Relaxed structures: TiMo2RuN4

In TiMo2RuN4, one N atom in 16 (next to 3 Mo and 3 Ru) was replaced by B, F or S. All runs used one cell of 32 atoms, in which the atoms and the lattice relaxed.

TiMo2RuN4 (P-3m1), relaxed in r2SCAN+rVV10:
{"group": "P-3m1", "cell": {"a": 2.857, "c": 11.092}, "sites": [["Mo", "2c", 0, 0, 0.2508], ["N", "2d", "1/3", "2/3", 0.1317], ["N", "2d", "1/3", "2/3", 0.3741], ["Ru", "1a", 0, 0, 0], ["Ti", "1b", 0, 0, 0.5]]}

B substituting for N (next to 3 Mo and 3 Ru) in TiMo2RuN4 (P-3m1), 1 in 16, relaxed in r2SCAN:
{"group": "P3m1", "cell": {"a": 5.74, "c": 11.149}, "sites": [["B", "1a", 0, 0, 0.8831], ["Mo", "1b", "1/3", "2/3", 0.2533], ["Mo", "1b", "1/3", "2/3", 0.7504], ["Mo", "3d", 0.334, 0.167, 0.2512], ["Mo", "3d", 0.3357, 0.1679, 0.747], ["N", "1a", 0, 0, 0.6265], ["N", "1c", "2/3", "1/3", 0.1441], ["N", "1c", "2/3", "1/3", 0.3776], ["N", "3d", 0.0031, 0.5015, 0.6239], ["N", "3d", 0.1667, 0.3335, 0.3741], ["N", "3d", 0.1688, 0.3376, 0.132], ["N", "3d", 0.5026, 0.0052, 0.8655], ["Ru", "1b", "1/3", "2/3", 0.0078], ["Ru", "3d", 0.3369, 0.1685, 0.9927], ["Ti", "1b", "1/3", "2/3", 0.5006], ["Ti", "3d", 0.3322, 0.1661, 0.4992]]}

B substituting for N (next to 3 Mo and 3 Ru) in TiMo2RuN4 (P-3m1), 1 in 16, relaxed in PBEsol:
{"group": "P3m1", "cell": {"a": 5.692, "c": 11.117}, "sites": [["B", "1a", 0, 0, 0.8828], ["Mo", "1b", "1/3", "2/3", 0.2532], ["Mo", "1b", "1/3", "2/3", 0.7503], ["Mo", "3d", 0.3337, 0.1669, 0.251], ["Mo", "3d", 0.336, 0.168, 0.7469], ["N", "1a", 0, 0, 0.6273], ["N", "1c", "2/3", "1/3", 0.1429], ["N", "1c", "2/3", "1/3", 0.3763], ["N", "3d", 0.003, 0.5015, 0.6246], ["N", "3d", 0.1666, 0.3333, 0.3734], ["N", "3d", 0.1686, 0.3371, 0.1317], ["N", "3d", 0.5025, 0.005, 0.8656], ["Ru", "1b", "1/3", "2/3", 0.0068], ["Ru", "3d", 0.3381, 0.169, 0.9942], ["Ti", "1b", "1/3", "2/3", 0.5004], ["Ti", "3d", 0.3324, 0.1662, 0.4992]]}

B substituting for N (next to 3 Mo and 3 Ru) in TiMo2RuN4 (P-3m1), 1 in 16, relaxed in r2SCAN+rVV10:
{"group": "P3m1", "cell": {"a": 5.727, "c": 11.126}, "sites": [["B", "1a", 0, 0, 0.8833], ["Mo", "1b", "1/3", "2/3", 0.253], ["Mo", "1b", "1/3", "2/3", 0.7503], ["Mo", "3d", 0.3338, 0.1669, 0.2511], ["Mo", "3d", 0.3357, 0.1679, 0.7471], ["N", "1a", 0, 0, 0.6265], ["N", "1c", "2/3", "1/3", 0.1436], ["N", "1c", "2/3", "1/3", 0.3777], ["N", "3d", 0.003, 0.5015, 0.6239], ["N", "3d", 0.1668, 0.3336, 0.3741], ["N", "3d", 0.1686, 0.3372, 0.1314], ["N", "3d", 0.5024, 0.0048, 0.8659], ["Ru", "1b", "1/3", "2/3", 0.0072], ["Ru", "3d", 0.3373, 0.1686, 0.9933], ["Ti", "1b", "1/3", "2/3", 0.5004], ["Ti", "3d", 0.3322, 0.1661, 0.4992]]}

B substituting for N (next to 3 Mo and 3 Ru) in TiMo2RuN4 (P-3m1), 1 in 16, relaxed in HSE06:
{"group": "P3m1", "cell": {"a": 5.702, "c": 11.068}, "sites": [["B", "1a", 0, 0, 0.8821], ["Mo", "1b", "1/3", "2/3", 0.2514], ["Mo", "1b", "1/3", "2/3", 0.7506], ["Mo", "3d", 0.3342, 0.1671, 0.2508], ["Mo", "3d", 0.3364, 0.1682, 0.7478], ["N", "1a", 0, 0, 0.6277], ["N", "1c", "2/3", "1/3", 0.1436], ["N", "1c", "2/3", "1/3", 0.3752], ["N", "3d", 0.0033, 0.5017, 0.6257], ["N", "3d", 0.1671, 0.3341, 0.3723], ["N", "3d", 0.1683, 0.3366, 0.1309], ["N", "3d", 0.502, 0.0039, 0.8677], ["Ru", "1b", "1/3", "2/3", 0.0077], ["Ru", "3d", 0.3355, 0.1678, 0.9926], ["Ti", "1b", "1/3", "2/3", 0.5003], ["Ti", "3d", 0.3323, 0.1661, 0.4994]]}

B substituting for N (next to 3 Mo and 3 Ru) in TiMo2RuN4 (P-3m1), 1 in 16, relaxed in HISS:
{"group": "P3m1", "cell": {"a": 5.697, "c": 11.026}, "sites": [["B", "1a", 0, 0, 0.8822], ["Mo", "1b", "1/3", "2/3", 0.2511], ["Mo", "1b", "1/3", "2/3", 0.7496], ["Mo", "3d", 0.3347, 0.1674, 0.252], ["Mo", "3d", 0.3355, 0.1677, 0.7478], ["N", "1a", 0, 0, 0.6271], ["N", "1c", "2/3", "1/3", 0.145], ["N", "1c", "2/3", "1/3", 0.3751], ["N", "3d", 0.0031, 0.5016, 0.6246], ["N", "3d", 0.1672, 0.3344, 0.3728], ["N", "3d", 0.1674, 0.3349, 0.1339], ["N", "3d", 0.5015, 0.003, 0.8682], ["Ru", "1b", "1/3", "2/3", 0.0033], ["Ru", "3d", 0.3363, 0.1682, 0.9899], ["Ti", "1b", "1/3", "2/3", 0.5005], ["Ti", "3d", 0.3323, 0.1662, 0.4996]]}

F substituting for N (next to 3 Mo and 3 Ru) in TiMo2RuN4 (P-3m1), 1 in 16, relaxed in r2SCAN:
{"group": "P3m1", "cell": {"a": 5.744, "c": 11.282}, "sites": [["F", "1a", 0, 0, 0.8522], ["Mo", "1b", "1/3", "2/3", 0.2487], ["Mo", "1b", "1/3", "2/3", 0.7461], ["Mo", "3d", 0.333, 0.1665, 0.2559], ["Mo", "3d", 0.349, 0.1745, 0.7429], ["N", "1a", 0, 0, 0.6261], ["N", "1c", "2/3", "1/3", 0.15], ["N", "1c", "2/3", "1/3", 0.3798], ["N", "3d", 0.0014, 0.5007, 0.6201], ["N", "3d", 0.1668, 0.3337, 0.3739], ["N", "3d", 0.1686, 0.3373, 0.1245], ["N", "3d", 0.502, 0.0041, 0.8606], ["Ru", "1b", "1/3", "2/3", 0.0019], ["Ru", "3d", 0.339, 0.1695, 0.0208], ["Ti", "1b", "1/3", "2/3", 0.4961], ["Ti", "3d", 0.3291, 0.1646, 0.5011]]}

F substituting for N (next to 3 Mo and 3 Ru) in TiMo2RuN4 (P-3m1), 1 in 16, relaxed in PBEsol:
{"group": "P3m1", "cell": {"a": 5.694, "c": 11.218}, "sites": [["F", "1a", 0, 0, 0.8549], ["Mo", "1b", "1/3", "2/3", 0.248], ["Mo", "1b", "1/3", "2/3", 0.7466], ["Mo", "3d", 0.3329, 0.1665, 0.2549], ["Mo", "3d", 0.3482, 0.1741, 0.7435], ["N", "1a", 0, 0, 0.6268], ["N", "1c", "2/3", "1/3", 0.1455], ["N", "1c", "2/3", "1/3", 0.3768], ["N", "3d", 0.0011, 0.5006, 0.6214], ["N", "3d", 0.1666, 0.3333, 0.1277], ["N", "3d", 0.1671, 0.3341, 0.3736], ["N", "3d", 0.5022, 0.0044, 0.8635], ["Ru", "1b", "1/3", "2/3", 0.9987], ["Ru", "3d", 0.3439, 0.1719, 0.017], ["Ti", "1b", "1/3", "2/3", 0.4957], ["Ti", "3d", 0.3301, 0.165, 0.5008]]}

F substituting for N (next to 3 Mo and 3 Ru) in TiMo2RuN4 (P-3m1), 1 in 16, relaxed in r2SCAN+rVV10:
{"group": "P3m1", "cell": {"a": 5.728, "c": 11.248}, "sites": [["F", "1a", 0, 0, 0.8527], ["Mo", "1b", "1/3", "2/3", 0.2485], ["Mo", "1b", "1/3", "2/3", 0.7467], ["Mo", "3d", 0.333, 0.1665, 0.2554], ["Mo", "3d", 0.3493, 0.1746, 0.7433], ["N", "1a", 0, 0, 0.6262], ["N", "1c", "2/3", "1/3", 0.1485], ["N", "1c", "2/3", "1/3", 0.3792], ["N", "3d", 0.0018, 0.5009, 0.6202], ["N", "3d", 0.1669, 0.3338, 0.374], ["N", "3d", 0.1678, 0.3357, 0.1253], ["N", "3d", 0.5022, 0.0043, 0.8625], ["Ru", "1b", "1/3", "2/3", 0.0012], ["Ru", "3d", 0.3404, 0.1702, 0.0186], ["Ti", "1b", "1/3", "2/3", 0.4962], ["Ti", "3d", 0.3291, 0.1646, 0.5011]]}

F substituting for N (next to 3 Mo and 3 Ru) in TiMo2RuN4 (P-3m1), 1 in 16, relaxed in HSE06:
{"group": "P3m1", "cell": {"a": 5.717, "c": 11.226}, "sites": [["F", "1a", 0, 0, 0.8499], ["Mo", "1b", "1/3", "2/3", 0.2486], ["Mo", "1b", "1/3", "2/3", 0.7464], ["Mo", "3d", 0.3317, 0.1659, 0.2558], ["Mo", "3d", 0.3472, 0.1736, 0.7428], ["N", "1a", 0, 0, 0.6271], ["N", "1c", "2/3", "1/3", 0.1529], ["N", "1c", "2/3", "1/3", 0.3811], ["N", "3d", 0.0014, 0.5007, 0.6228], ["N", "3d", 0.167, 0.334, 0.3728], ["N", "3d", 0.1712, 0.3425, 0.1202], ["N", "3d", 0.5023, 0.0046, 0.8587], ["Ru", "1b", "1/3", "2/3", 0.0026], ["Ru", "3d", 0.3345, 0.1672, 0.0249], ["Ti", "1b", "1/3", "2/3", 0.4961], ["Ti", "3d", 0.3282, 0.1641, 0.5005]]}

F substituting for N (next to 3 Mo and 3 Ru) in TiMo2RuN4 (P-3m1), 1 in 16, relaxed in HISS:
{"group": "P3m1", "cell": {"a": 5.747, "c": 10.983}, "sites": [["F", "1a", 0, 0, 0.8728], ["Mo", "1b", "1/3", "2/3", 0.25], ["Mo", "1b", "1/3", "2/3", 0.7484], ["Mo", "3d", 0.3323, 0.1662, 0.2518], ["Mo", "3d", 0.3478, 0.1739, 0.7444], ["N", "1a", 0, 0, 0.6302], ["N", "1c", "2/3", "1/3", 0.121], ["N", "1c", "2/3", "1/3", 0.3732], ["N", "3d", 0.0028, 0.5014, 0.623], ["N", "3d", 0.165, 0.33, 0.1255], ["N", "3d", 0.1672, 0.3344, 0.3748], ["N", "3d", 0.5026, 0.0052, 0.8605], ["Ru", "1b", "1/3", "2/3", 0.0177], ["Ru", "3d", 0.3452, 0.1726, 0.0162], ["Ti", "1b", "1/3", "2/3", 0.4977], ["Ti", "3d", 0.3241, 0.162, 0.5001]]}

S substituting for N (next to 3 Mo and 3 Ru) in TiMo2RuN4 (P-3m1), 1 in 16, relaxed in r2SCAN:
{"group": "P3m1", "cell": {"a": 5.789, "c": 11.23}, "sites": [["Mo", "1b", "1/3", "2/3", 0.2545], ["Mo", "1b", "1/3", "2/3", 0.7463], ["Mo", "3d", 0.3323, 0.1661, 0.2526], ["Mo", "3d", 0.3421, 0.1711, 0.7421], ["N", "1a", 0, 0, 0.6245], ["N", "1c", "2/3", "1/3", 0.1455], ["N", "1c", "2/3", "1/3", 0.3782], ["N", "3d", 0.0033, 0.5017, 0.6193], ["N", "3d", 0.1668, 0.3336, 0.3748], ["N", "3d", 0.1684, 0.3367, 0.1345], ["N", "3d", 0.5031, 0.0062, 0.8581], ["Ru", "1b", "1/3", "2/3", 0.0179], ["Ru", "3d", 0.3579, 0.1789, 0.0015], ["S", "1a", 0, 0, 0.8896], ["Ti", "1b", "1/3", "2/3", 0.4998], ["Ti", "3d", 0.3311, 0.1656, 0.4984]]}

S substituting for N (next to 3 Mo and 3 Ru) in TiMo2RuN4 (P-3m1), 1 in 16, relaxed in PBEsol:
{"group": "P3m1", "cell": {"a": 5.727, "c": 11.23}, "sites": [["Mo", "1b", "1/3", "2/3", 0.2538], ["Mo", "1b", "1/3", "2/3", 0.7456], ["Mo", "3d", 0.3323, 0.1662, 0.2533], ["Mo", "3d", 0.342, 0.171, 0.742], ["N", "1a", 0, 0, 0.6241], ["N", "1c", "2/3", "1/3", 0.146], ["N", "1c", "2/3", "1/3", 0.3769], ["N", "3d", 0.0035, 0.5017, 0.6198], ["N", "3d", 0.1665, 0.333, 0.374], ["N", "3d", 0.1687, 0.3375, 0.1348], ["N", "3d", 0.5017, 0.0033, 0.8586], ["Ru", "1b", "1/3", "2/3", 0.0102], ["Ru", "3d", 0.354, 0.177, 0.0049], ["S", "1a", 0, 0, 0.886], ["Ti", "1b", "1/3", "2/3", 0.4987], ["Ti", "3d", 0.3323, 0.1661, 0.4988]]}

S substituting for N (next to 3 Mo and 3 Ru) in TiMo2RuN4 (P-3m1), 1 in 16, relaxed in r2SCAN+rVV10:
{"group": "P3m1", "cell": {"a": 5.771, "c": 11.215}, "sites": [["Mo", "1b", "1/3", "2/3", 0.2542], ["Mo", "1b", "1/3", "2/3", 0.7465], ["Mo", "3d", 0.3322, 0.1661, 0.2527], ["Mo", "3d", 0.3419, 0.1709, 0.7422], ["N", "1a", 0, 0, 0.6242], ["N", "1c", "2/3", "1/3", 0.1457], ["N", "1c", "2/3", "1/3", 0.3782], ["N", "3d", 0.0035, 0.5017, 0.6193], ["N", "3d", 0.1667, 0.3334, 0.3748], ["N", "3d", 0.1686, 0.3372, 0.134], ["N", "3d", 0.5028, 0.0057, 0.8588], ["Ru", "1b", "1/3", "2/3", 0.0151], ["Ru", "3d", 0.357, 0.1785, 0.0022], ["S", "1a", 0, 0, 0.889], ["Ti", "1b", "1/3", "2/3", 0.4995], ["Ti", "3d", 0.3316, 0.1658, 0.4985]]}

S substituting for N (next to 3 Mo and 3 Ru) in TiMo2RuN4 (P-3m1), 1 in 16, relaxed in HSE06:
{"group": "P3m1", "cell": {"a": 5.768, "c": 11.106}, "sites": [["Mo", "1b", "1/3", "2/3", 0.2521], ["Mo", "1b", "1/3", "2/3", 0.7478], ["Mo", "3d", 0.3323, 0.1661, 0.2517], ["Mo", "3d", 0.3425, 0.1712, 0.7431], ["N", "1a", 0, 0, 0.6266], ["N", "1c", "2/3", "1/3", 0.1433], ["N", "1c", "2/3", "1/3", 0.3758], ["N", "3d", 0.0034, 0.5017, 0.6218], ["N", "3d", 0.1661, 0.3321, 0.131], ["N", "3d", 0.1674, 0.3349, 0.3731], ["N", "3d", 0.5044, 0.0088, 0.8588], ["Ru", "1b", "1/3", "2/3", 0.0235], ["Ru", "3d", 0.3589, 0.1794, 0.0014], ["S", "1a", 0, 0, 0.8932], ["Ti", "1b", "1/3", "2/3", 0.5003], ["Ti", "3d", 0.3297, 0.1649, 0.4982]]}

S substituting for N (next to 3 Mo and 3 Ru) in TiMo2RuN4 (P-3m1), 1 in 16, relaxed in HISS:
{"group": "P3m1", "cell": {"a": 5.768, "c": 11.023}, "sites": [["Mo", "1b", "1/3", "2/3", 0.2508], ["Mo", "1b", "1/3", "2/3", 0.7471], ["Mo", "3d", 0.3336, 0.1668, 0.2523], ["Mo", "3d", 0.3426, 0.1713, 0.7429], ["N", "1a", 0, 0, 0.6256], ["N", "1c", "2/3", "1/3", 0.1445], ["N", "1c", "2/3", "1/3", 0.3757], ["N", "3d", 0.0038, 0.5019, 0.621], ["N", "3d", 0.166, 0.332, 0.1301], ["N", "3d", 0.1673, 0.3346, 0.3738], ["N", "3d", 0.5045, 0.0089, 0.859], ["Ru", "1b", "1/3", "2/3", 0.0171], ["Ru", "3d", 0.3577, 0.1788, 0.0045], ["S", "1a", 0, 0, 0.8937], ["Ti", "1b", "1/3", "2/3", 0.4993], ["Ti", "3d", 0.3295, 0.1648, 0.4984]]}
